Relaxed structures: HfTiN2

Films of HfTiN2 with (110) faces were cut to different thicknesses. Each has the bulk's composition, and bare surfaces. Indices refer to the conventional cell of the ordered crystal (P4/mmm). On the cubic axes of the simpler crystal in which Ti and Hf aren't told apart, (110) is of the type {100}. The in-plane lattice was held at the bulk's, and all atoms relaxed.

The (110) surface of HfTiN2 (P4/mmm), 4.4 Å film, relaxed in r2SCAN (VASP):
8
Lattice="4.3962 0 0 0 4.3995 0 0 0 15.1881" pbc="T T F"
N 0 0 6.422
Hf 2.198 0 6.498
N 2.198 2.2 6.56
Ti 0 2.2 6.653
Ti 0 0 8.535
N 2.198 0 8.628
Hf 2.198 2.2 8.69
N 0 2.2 8.766

The (110) surface of HfTiN2 (P4/mmm), 6.6 Å film, relaxed in r2SCAN (VASP):
12
Lattice="4.3962 0 0 0 4.3995 0 0 0 17.3761" pbc="T T F"
N 0 0 6.432
N 2.198 2.2 6.418
Hf 2.198 0 6.571
Ti 0 2.2 6.681
Ti 0 0 8.688
N 2.198 0 8.688
N 0 2.2 8.688
Hf 2.198 2.2 8.688
Ti 0 2.2 10.695
Hf 2.198 0 10.805
N 0 0 10.944
N 2.198 2.2 10.958

The (110) surface of HfTiN2 (P4/mmm), 8.8 Å film, relaxed in r2SCAN (VASP):
16
Lattice="4.3962 0 0 0 4.3995 0 0 0 19.5642" pbc="T T F"
N 2.198 2.2 6.437
N 0 0 6.48
Hf 2.198 0 6.544
Ti 0 2.2 6.691
N 2.198 0 8.602
N 0 2.2 8.657
Hf 2.198 2.2 8.719
Ti 0 0 8.797
Hf 2.198 0 10.845
Ti 0 2.2 10.768
N 0 0 10.907
N 2.198 2.2 10.962
Ti 0 0 12.873
Hf 2.198 2.2 13.021
N 2.198 0 13.127
N 0 2.2 13.084
